Relaxed structures: Te5Se7

Biaxial strain was applied to Te5Se7 in the (001) plane. Positive strain is tensile. Indices refer to the conventional cell of the ordered crystal (P1). On the hexagonal axes of the simpler crystal in which Se and Te aren't told apart, (001) is of the type {10-10}. The atoms and the rest of the lattice relaxed, so that the only stress is the imposed one.

Te5Se7 (P1), relaxed in PBEsol (GPAW):
12
Lattice="-5.5071 0 0.0001 0.0207 -8.2044 0 0.054 4.0967 7.2033" pbc="T T T"
Se -3.697 -7.131 0.032
Se -5.433 -0.476 0.926
Te -5.467 -4.69 1.024
Se -1.748 -2.588 2.658
Se -1.73 1.509 2.784
Te -3.654 -0.919 3.505
Te -3.58 -5.017 3.662
Se -0.018 -2.597 4.429
Se 0.006 1.482 4.537
Te -1.887 -0.629 6.187
Te -1.771 3.547 6.278
Se -3.636 1.067 7.198

Te5Se7 (P1), relaxed in r2SCAN+D3(BJ) (VASP) (doubtful: it relaxed to a cell whose proportions differ from the given one's by over 8%):
12
Lattice="-5.418 0.0004 0.0007 0.0208 -8.661 0.0047 0.052 4.3206 7.6752" pbc="T T T"
Se -3.638 -7.636 0.032
Se -3.633 -3.299 0.002
Se -5.358 -0.459 0.899
Te -5.388 -4.908 1.019
Se -1.723 -2.68 2.914
Se -1.698 1.637 3.05
Te -3.59 -1.066 3.759
Te -3.528 -5.393 3.906
Se -0.019 -2.692 4.635
Se 0.007 1.619 4.755
Te -1.834 -0.608 6.675
Te -1.74 3.786 6.757

Te5Se7 (P1), -2% biaxial strain in the (001) plane, relaxed in PBEsol (GPAW):
12
Lattice="-5.397 0 0.0451 0.0203 -8.0398 -0.006 -0.0072 4.0198 7.4342" pbc="T T T"
Se -3.623 -6.985 0.063
Se -5.34 -0.499 1.003
Te -5.37 -4.611 1.1
Se -1.744 -2.537 2.735
Se -1.712 1.466 2.912
Te -3.611 -0.854 3.655
Te -3.539 -4.871 3.802
Se -0.062 -2.549 4.527
Se -0.024 1.451 4.688
Te -1.898 -0.626 6.41
Te -1.779 3.463 6.492
Se -3.622 1.072 7.46

Te5Se7 (P1), -2% biaxial strain in the (001) plane, relaxed in r2SCAN+D3(BJ) (VASP) (doubtful: it relaxed to a cell whose proportions differ from the given one's by over 8%):
12
Lattice="-5.309 0.0013 0.0566 0.022 -8.4889 -0.0036 -0.0202 4.2417 7.9675" pbc="T T T"
Se -3.561 -3.216 0.04
Se -3.561 -7.481 0.068
Se -5.258 -0.477 0.989
Te -5.288 -4.823 1.106
Se -1.733 -2.623 3.015
Se -1.685 1.591 3.217
Te -3.557 -1.001 3.942
Te -3.487 -5.242 4.074
Se -0.069 -2.649 4.758
Se -0.019 1.593 4.944
Te -1.864 -0.603 6.964
Te -1.764 3.703 7.042

Te5Se7 (P1), -1% biaxial strain in the (001) plane, relaxed in PBEsol (GPAW):
12
Lattice="-5.4521 0 0.0208 0.0205 -8.1219 -0.0016 0.026 4.0568 7.3137" pbc="T T T"
Se -3.66 -7.057 0.046
Se -5.387 -0.487 0.962
Te -5.418 -4.65 1.06
Se -1.744 -2.562 2.698
Se -1.721 1.487 2.843
Te -3.631 -0.887 3.577
Te -3.558 -4.945 3.729
Se -0.037 -2.575 4.48
Se -0.007 1.462 4.607
Te -1.891 -0.627 6.294
Te -1.773 3.503 6.38
Se -3.627 1.07 7.323

Te5Se7 (P1), -1% biaxial strain in the (001) plane, relaxed in r2SCAN+D3(BJ) (VASP) (doubtful: it relaxed to a cell whose proportions differ from the given one's by over 8%):
12
Lattice="-5.3632 0.0014 0.0278 0.0222 -8.5755 0.0037 0.0166 4.2786 7.814" pbc="T T T"
Se -3.597 -3.258 0.022
Se -3.598 -7.557 0.051
Se -5.308 -0.467 0.94
Te -5.337 -4.866 1.064
Se -1.725 -2.654 2.971
Se -1.694 1.615 3.125
Te -3.572 -1.035 3.848
Te -3.508 -5.318 3.989
Se -0.041 -2.671 4.702
Se -0.008 1.603 4.841
Te -1.847 -0.608 6.813
Te -1.751 3.741 6.89

Te5Se7 (P1), +1% biaxial strain in the (001) plane, relaxed in PBEsol (GPAW):
12
Lattice="-5.5623 0 -0.0188 0.0209 -8.286 0.0008 0.079 4.1368 7.1101" pbc="T T T"
Se -3.736 -7.205 0.019
Se -5.481 -0.464 0.892
Te -5.517 -4.73 0.992
Se -1.754 -2.613 2.621
Se -1.739 1.532 2.735
Te -3.678 -0.951 3.445
Te -3.604 -5.089 3.606
Se -0.004 -2.616 4.381
Se 0.017 1.502 4.477
Te -1.884 -0.63 6.098
Te -1.771 3.593 6.193
Se -3.647 1.062 7.092

Te5Se7 (P1), +1% biaxial strain in the (001) plane, relaxed in r2SCAN+D3(BJ) (VASP):
12
Lattice="-5.4715 0.0014 -0.0225 0.0227 -8.7488 0.0103 0.0801 4.3597 7.5534" pbc="T T T"
Se -3.673 -7.713 0.019
Se -5.406 -0.446 0.862
Te -5.436 -4.952 0.984
Se -1.722 -2.708 2.871
Se -1.708 1.66 2.981
Te -3.609 -1.098 3.683
Te -3.55 -5.471 3.837
Se 0.002 -2.714 4.581
Se 0.016 1.632 4.677
Te -1.826 -0.614 6.559
Te -1.735 3.831 6.642
Se -3.587 1.016 7.541

Te5Se7 (P1), +2% biaxial strain in the (001) plane, relaxed in PBEsol (GPAW):
12
Lattice="-5.6173 0 -0.0365 0.0211 -8.368 0.0005 0.102 4.1781 7.0234" pbc="T T T"
Se -3.774 -7.279 0.005
Se -5.528 -0.45 0.859
Te -5.566 -4.771 0.961
Se -1.763 -2.638 2.583
Se -1.746 1.557 2.693
Te -3.704 -0.987 3.389
Te -3.628 -5.161 3.554
Se 0.006 -2.636 4.333
Se 0.029 1.525 4.424
Te -1.883 -0.631 6.015
Te -1.771 3.643 6.116
Se -3.66 1.056 6.992

Te5Se7 (P1), +2% biaxial strain in the (001) plane, relaxed in r2SCAN+D3(BJ) (VASP):
12
Lattice="-5.5257 0.0015 -0.0438 0.0229 -8.8354 0.0118 0.1063 4.4019 7.4374" pbc="T T T"
Se -3.714 -7.792 0.004
Se -5.457 -0.438 0.826
Te -5.484 -4.993 0.948
Se -1.727 -2.735 2.822
Se -1.713 1.686 2.923
Te -3.632 -1.133 3.609
Te -3.572 -5.544 3.77
Se 0.015 -2.738 4.524
Se 0.03 1.652 4.609
Te -1.821 -0.616 6.446
Te -1.711 -4.957 6.543
Se -3.595 1.015 7.409

Te5Se7 (P1), +2% biaxial strain in the (001) plane, other dimensions held, relaxed in PBEsol (GPAW):
12
Lattice="-5.6173 0 0.0003 0.0211 -8.368 0 0.0548 4.1784 7.2036" pbc="T T T"
Se -3.772 -7.297 0.024
Se -5.532 -0.448 0.893
Te -5.57 -4.763 1.007
Se -1.788 -2.632 2.69
Se -1.768 1.568 2.797
Te -3.727 -0.997 3.51
Te -3.655 -5.166 3.668
Se -0.02 -2.632 4.427
Se 0.001 1.533 4.517
Te -1.922 -0.624 6.202
Te -1.812 3.648 6.293
Se -3.706 1.041 7.194

Te5Se7 (P1), +2% biaxial strain in the (001) plane, other dimensions held, relaxed in r2SCAN+D3(BJ) (VASP) (doubtful: it relaxed to a cell whose proportions differ from the given one's by over 8%):
12
Lattice="-5.5257 0.0014 0.0011 0.0229 -8.8354 0.0081 0.0518 4.4048 7.6765" pbc="T T T"
Se -3.71 -7.809 0.028
Se -5.458 -0.437 0.873
Te -5.486 -4.981 0.999
Se -1.757 -2.73 2.948
Se -1.737 1.693 3.054
Te -3.662 -1.148 3.765
Te -3.6 -5.553 3.914
Se -0.018 -2.735 4.645
Se 0.001 1.664 4.736
Te -1.871 -0.601 6.695
Te -1.781 3.887 6.774
Se -3.649 1.01 7.676
